Relaxed structures: Ti4AlN3

The amount of Fe in Ti4AlN3 was varied, by putting it in place of one Ti atom (6-fold site) in cells of 48 and 16 atoms. In each cell the atoms and the lattice relaxed.

Ti4AlN3 (P63/mmc), relaxed in HSE03:
{"group": "P6_3/mmc", "cell": {"a": 2.966, "c": 23.296}, "sites": [["Al", "2c", "1/3", "2/3", 0.25], ["N", "2a", 0, 0, 0], ["N", "4f", "1/3", "2/3", 0.6052], ["Ti", "4e", 0, 0, 0.1543], ["Ti", "4f", "1/3", "2/3", 0.0541]]}

Fe substituting for Ti (6-fold site) in Ti4AlN3 (P63/mmc), 4.17% Fe, spin-polarized, relaxed in r2SCAN:
{"group": "P31m", "cell": {"a": 5.163, "c": 23.385}, "sites": [["Al", "1a", 0, 0, 0.2503], ["Al", "2b", "1/3", "2/3", 0.2498], ["Al", "3c", 0, 0.3334, 0.75], ["Fe", "1a", 0, 0, 0.0541], ["N", "1a", 0, 0, 0.6052], ["N", "1a", 0, 0, 0.8946], ["N", "2b", "1/3", "2/3", 0.6052], ["N", "2b", "1/3", "2/3", 0.895], ["N", "3c", 0, 0.3331, 0.3948], ["N", "3c", 0, 0.3392, 0.1056], ["N", "3c", 0, 0.6612, 0.9989], ["N", "3c", 0, 0.6667, 0.5], ["Ti", "1a", 0, 0, 0.4462], ["Ti", "2b", "1/3", "2/3", 0.054], ["Ti", "2b", "1/3", "2/3", 0.4462], ["Ti", "3c", 0, 0.3309, 0.9466], ["Ti", "3c", 0, 0.3333, 0.5538], ["Ti", "3c", 0, 0.6664, 0.8455], ["Ti", "3c", 0, 0.6666, 0.3457], ["Ti", "3c", 0, 0.6666, 0.6544], ["Ti", "3c", 0, 0.6713, 0.1542]]}

Fe substituting for Ti (6-fold site) in Ti4AlN3 (P63/mmc), 4.17% Fe, spin-polarized, relaxed in PBEsol:
{"group": "P31m", "cell": {"a": 5.133, "c": 23.237}, "sites": [["Al", "1a", 0, 0, 0.2501], ["Al", "2b", "1/3", "2/3", 0.2496], ["Al", "3c", 0, 0.3334, 0.7501], ["Fe", "1a", 0, 0, 0.0559], ["N", "1a", 0, 0, 0.6054], ["N", "1a", 0, 0, 0.8943], ["N", "2b", "1/3", "2/3", 0.6054], ["N", "2b", "1/3", "2/3", 0.8949], ["N", "3c", 0, 0.3331, 0.3945], ["N", "3c", 0, 0.3395, 0.1058], ["N", "3c", 0, 0.6626, 0.9991], ["N", "3c", 0, 0.6667, 0.5], ["Ti", "1a", 0, 0, 0.4462], ["Ti", "2b", "1/3", "2/3", 0.0535], ["Ti", "2b", "1/3", "2/3", 0.4462], ["Ti", "3c", 0, 0.33, 0.9469], ["Ti", "3c", 0, 0.3334, 0.5538], ["Ti", "3c", 0, 0.6662, 0.846], ["Ti", "3c", 0, 0.6666, 0.6541], ["Ti", "3c", 0, 0.6666, 0.3459], ["Ti", "3c", 0, 0.6719, 0.1534]]}

Fe substituting for Ti (6-fold site) in Ti4AlN3 (P63/mmc), 4.17% Fe, spin-polarized, relaxed in r2SCAN+rVV10:
{"group": "P31m", "cell": {"a": 5.153, "c": 23.352}, "sites": [["Al", "1a", 0, 0, 0.2503], ["Al", "2b", "1/3", "2/3", 0.2498], ["Al", "3c", 0, 0.3334, 0.75], ["Fe", "1a", 0, 0, 0.0543], ["N", "1a", 0, 0, 0.6052], ["N", "1a", 0, 0, 0.8945], ["N", "2b", "1/3", "2/3", 0.6052], ["N", "2b", "1/3", "2/3", 0.895], ["N", "3c", 0, 0.3331, 0.3948], ["N", "3c", 0, 0.3392, 0.1056], ["N", "3c", 0, 0.6615, 0.9989], ["N", "3c", 0, 0.6667, 0.5], ["Ti", "1a", 0, 0, 0.4462], ["Ti", "2b", "1/3", "2/3", 0.054], ["Ti", "2b", "1/3", "2/3", 0.4462], ["Ti", "3c", 0, 0.3309, 0.9466], ["Ti", "3c", 0, 0.3333, 0.5538], ["Ti", "3c", 0, 0.6664, 0.8454], ["Ti", "3c", 0, 0.6666, 0.6545], ["Ti", "3c", 0, 0.6666, 0.3456], ["Ti", "3c", 0, 0.6712, 0.1543]]}

Fe substituting for Ti (6-fold site) in Ti4AlN3 (P63/mmc), 4.17% Fe, spin-polarized, relaxed in HSE06:
{"group": "P31m", "cell": {"a": 5.139, "c": 23.277}, "sites": [["Al", "1a", 0, 0, 0.2504], ["Al", "2b", "1/3", "2/3", 0.2499], ["Al", "3c", 0, 0.3336, 0.7502], ["Fe", "1a", 0, 0, 0.0519], ["N", "1a", 0, 0, 0.6052], ["N", "1a", 0, 0, 0.8946], ["N", "2b", "1/3", "2/3", 0.6052], ["N", "2b", "1/3", "2/3", 0.8949], ["N", "3c", 0, 0.3328, 0.395], ["N", "3c", 0, 0.3377, 0.1056], ["N", "3c", 0, 0.6596, 0.9983], ["N", "3c", 0, 0.6667, 0.5002], ["Ti", "1a", 0, 0, 0.4463], ["Ti", "2b", "1/3", "2/3", 0.0547], ["Ti", "2b", "1/3", "2/3", 0.4462], ["Ti", "3c", 0, 0.3317, 0.9462], ["Ti", "3c", 0, 0.3333, 0.554], ["Ti", "3c", 0, 0.6665, 0.8458], ["Ti", "3c", 0, 0.6667, 0.6545], ["Ti", "3c", 0, 0.6667, 0.346], ["Ti", "3c", 0, 0.6721, 0.1541]]}

Fe substituting for Ti (6-fold site) in Ti4AlN3 (P63/mmc), 12.5% Fe, spin-polarized, relaxed in r2SCAN:
16
Lattice="2.9867 0 0 -1.4933 2.5865 0 0 0 23.3782" pbc="T T T"
Fe 0 1.724 1.239
N 1.493 0.862 2.549
Ti 0 0 3.563
Al 0 1.724 5.843
Ti 0 0 8.087
N 1.493 0.862 9.233
Ti 0 1.724 10.438
N 0 0 11.691
Ti 1.493 0.862 12.949
N 0 1.724 14.153
Ti 0 0 15.296
Al 1.493 0.862 17.536
Ti 0 0 19.764
N 0 1.724 20.916
Ti 1.493 0.862 22.142
N 0 0 23.317

Fe substituting for Ti (6-fold site) in Ti4AlN3 (P63/mmc), 12.5% Fe, spin-polarized, relaxed in PBEsol:
16
Lattice="2.9701 0 0 -1.485 2.5722 0 0 0 23.1759" pbc="T T T"
Fe 0 1.715 1.244
N 1.485 0.857 2.511
Ti 0 0 3.491
Al 0 1.715 5.775
Ti 0 0 8.013
N 1.485 0.857 9.138
Ti 0 1.715 10.342
N 0 0 11.584
Ti 1.485 0.857 12.833
N 0 1.715 14.036
Ti 0 0 15.157
Al 1.485 0.857 17.393
Ti 0 0 19.615
N 0 1.715 20.747
Ti 1.485 0.857 21.976
N 0 0 23.14

Fe substituting for Ti (6-fold site) in Ti4AlN3 (P63/mmc), 12.5% Fe, spin-polarized, relaxed in r2SCAN+rVV10:
16
Lattice="2.9808 0 0 -1.4904 2.5815 0 0 0 23.3343" pbc="T T T"
Fe 0 1.721 1.238
N 1.49 0.86 2.54
Ti 0 0 3.556
Al 0 1.721 5.83
Ti 0 0 8.069
N 1.49 0.86 9.215
Ti 0 1.721 10.417
N 0 0 11.668
Ti 1.49 0.86 12.924
N 0 1.721 14.127
Ti 0 0 15.269
Al 1.49 0.86 17.504
Ti 0 0 19.726
N 0 1.721 20.878
Ti 1.49 0.86 22.102
N 0 0 23.277
